CdNiCr3O8 (R-3m)

The starting structure is that of CaNi4O8 (R-3m), with the Ni on one of its sites replaced by Cr, and Ca replaced by Cd.

VASP relaxed the atoms and the lattice in PBE+U, with PBE PAW potentials (O, Cr_pv, Ni_pv, Cd), a 520 eV cutoff, Gaussian smearing of 0.05 eV, U = 3.7 eV on Cr d, U = 6.2 eV on Ni d and 5×5×5 k-points along the computed cell's own vectors. r2SCAN was run once at that geometry, with no U, from the same starting spins. Its potential for Cr has the 3p shell in the core. The spins are collinear and spin–orbit coupling is left out, so no moment has an orbital part. An atom's moment is the part within a sphere round it, so the atoms' moments needn't add up to the cell's. In a test, such moments on V to Ni lay typically 0.2 to 0.4 μB from measured ordered moments. In a test, a search of spin orders like the one below ended with antiparallel spins for three in four known antiferromagnets, and with parallel ones for seven in eight ferromagnets.

Computing times, on virtual CPUs of a shared server
Method | k-points | Work | Runs | Total CPU time
PBE+U (VASP) | 5×5×5 | 1 cell of 13 atoms, relaxed | 14 | 31 h
r2SCAN (VASP) | 5×5×5 | 1 cell of 13 atoms, fixed geometry | 1 | 23 min
A total includes any relaxation, mostly from another method's geometry, and further runs for band edges, spin states, other properties or references, whose cells and meshes can differ.

The PBE+U formation energy is against the pure elements, each relaxed by the same method but with no U on Cr or Ni. It includes the fitted corrections of Wang et al. (2021) that the Materials Project uses: −0.687 eV for each O, −1.999 eV for each Cr and −2.541 eV for each Ni. In a test on known compounds, such values lay typically 0.05 eV per atom from measured enthalpies, and over 0.18 in one case of ten. It doesn't show whether the crystal is stable against other compounds.

Property | Method and value
Net spin moment of the 13-atom cell | PBE+U gives 8.00 μB, r2SCAN gives 8.00 μB
Formation energy | PBE+U gives −1.725 eV/atom
Volume | PBE+U gives 12.80 Å³ per atom

In PBE+U the state given has parallel spins, and a gap at the computed k-points. Its spins started with sizes of 4 μB on Cr and 3 μB on Ni. The crystal was first relaxed from a start with parallel spins, and two other patterns of signs were then tried at that geometry. The first state is the one given. The nearest other had antiparallel spins that cancel, and lay 1 meV per atom of Cr or Ni above it. So small a difference leaves the true order open. The relaxation kept the symmetry of the atoms and their starting spins. Any distortions of under 0.02 Å were then averaged out.

The crystal is trigonal, R-3m (No. 166, hexagonal axes), with a = 5.895 Å, c = 16.582 Å. These and the sites are of the conventional cell, and the computed one has 13 atoms.

Element | Site | Position | Spin moment in PBE+U (μB) | Spin moment in r2SCAN (μB)
O | 6c | 0, 0, 0.2742 | −0.09 | −0.16
O | 18h | 0.1759, 0.3518, 0.0617 | −0.04 | −0.04
Cr | 9e | 0, 1/2, 0 | 2.20 | 2.37
Ni | 3a | 0, 0, 0 | 1.74 | 1.36
Cd | 3b | 0, 0, 1/2 | 0.02 | 0.03